Tetragonal Pb2C from first principles

Pb2C was derived from Ge2C (I-4m2; itself made from Ge by substitution) by replacing Ge by Pb.

The geometry is from r2SCAN (our DFT code, 500 eV cutoff) under symmetry constraints. Values from the hybrid HSE06 (our DFT code), PBEsol (our DFT code) and the machine-learned potential MACE-MPA-0 follow a separate relaxation.

Computing times, on virtual CPUs of a shared AMD EPYC server
Method | k-points | One run
r2SCAN (our DFT code) | 8×8×8 | 70 s on 1 CPU
PBEsol (our DFT code) | 8×8×8 | 34 s on 1 CPU
MS-B86bl (VASP) | 8×8×8 | not given
LAK (VASP) | 8×8×8 | not given
HISS (our DFT code) | 7×7×7 | 62 s on 6 CPUs
HSE06 (our DFT code) | 7×7×7 | 66 s on 6 CPUs
MACE-MPA-0 | n/a | under 1 s on 1 CPU
One run is the wall time to compute the 6-atom cell from scratch, at fixed geometry with those k-points, plus any analysis of its bands, orbitals and charges, which differs between methods.

The cell's proportions changed by 39% as it relaxed. The formation energy's elemental references include diamond-cubic C. HSE06 tends to make a metal's bands too wide and its moments too large, so a GGA is often nearer to measurement. The density of states is a broadened average over interpolated bands, and can be 20% or more from the value at the Fermi level itself.

Property | r2SCAN | HSE06 | PBEsol | MACE-MPA-0
Formation energy (eV/atom) | 1.017 | 1.147 | 1.106 | 1.014
Volume per atom (Å³) | 24.96 | 24.62 | 24.39 | 25.27
Density of states at E_F (states/eV per atom) | 0.44 | 0.40 | 0.46 | n/a
Highest phonon at Γ (cm⁻¹) | 520 | 542 | 514 | 401

It has no band gap in r2SCAN, and the states at the Fermi level are mainly Pb p and C p. It has none in HISS or HSE06 either. With 11×11×11 k-points in place of 8×8×8, r2SCAN gives a density of states at E_F of 0.48 states/eV per atom.

At 0 K, r2SCAN finds no imaginary vibration at the zone centre, though PBEsol finds it unstable against strain. In r2SCAN it is unstable against its elements.

data_Pb2C
_symmetry_space_group_name_H-M 'I-4m2'
_symmetry_Int_Tables_number 119
_cell_length_a 3.687
_cell_length_b 3.687
_cell_length_c 22.032
_cell_angle_alpha 90
_cell_angle_beta 90
_cell_angle_gamma 90
loop_
_atom_site_label
_atom_site_fract_x
_atom_site_fract_y
_atom_site_fract_z
C1 0.5 0 0.0618
Pb1 0 0 0.1245
Pb2 0 0.5 0.25
Pb3 0 0 0.5